Relaxed structures: Nb3Mo4

Films of Nb3Mo4 were cut with (100) or (110) faces. Each has the bulk's composition, and bare surfaces. Indices refer to the conventional cell of the ordered crystal (C2/m). On the cubic axes of the simpler crystal in which Nb and Mo aren't told apart, (100) is of the type {210} and (110) is of the type {721}. The in-plane lattice was held at the bulk's, and all atoms relaxed.

The (100) surface of Nb3Mo4 (C2/m), 10.1 Å film, relaxed in PBE (VASP):
14
Lattice="3.2094 0 0 0 7.1808 0 0 0 22.4946" pbc="T T F"
Mo 0 5.636 6.795
Nb 1.605 3.631 7.288
Mo 0 1.52 8.005
Nb 1.605 6.476 8.717
Mo 0 4.344 9.514
Nb 1.605 2.176 10.108
Mo 0 0.021 10.916
Mo 1.605 5.059 11.578
Nb 0 2.903 12.387
Mo 1.605 0.736 12.981
Nb 0 5.785 13.777
Mo 1.605 3.559 14.489
Nb 0 1.449 15.207
Mo 1.605 6.625 15.699

The (110) surface of Nb3Mo4 (C2/m), 9.2 Å film, relaxed in PBE (VASP):
21
Lattice="7.1808 0.0001 0 -0.7004 5.3156 0 0 0 21.7205" pbc="T T F"
Mo 5.103 0.153 6.714
Mo 0.662 1.706 7.163
Nb 3.631 3.032 7.402
Nb 6.447 4.376 7.773
Nb 2.881 0.399 8.171
Mo 5.778 1.731 8.662
Mo 1.437 3.139 9.06
Mo 4.339 4.548 9.578
Mo 0.707 0.647 10.01
Nb 3.601 2.014 10.425
Nb 6.48 3.378 10.86
Nb 2.179 4.743 11.295
Mo 5.774 0.794 11.71
Mo 1.441 2.208 12.142
Mo 4.343 3.618 12.66
Mo 0.002 5.025 13.059
Nb 3.599 1.042 13.549
Nb 6.514 2.381 13.948
Nb 2.149 3.724 14.318
Mo 5.118 5.051 14.557
Mo 1.377 1.288 15.006
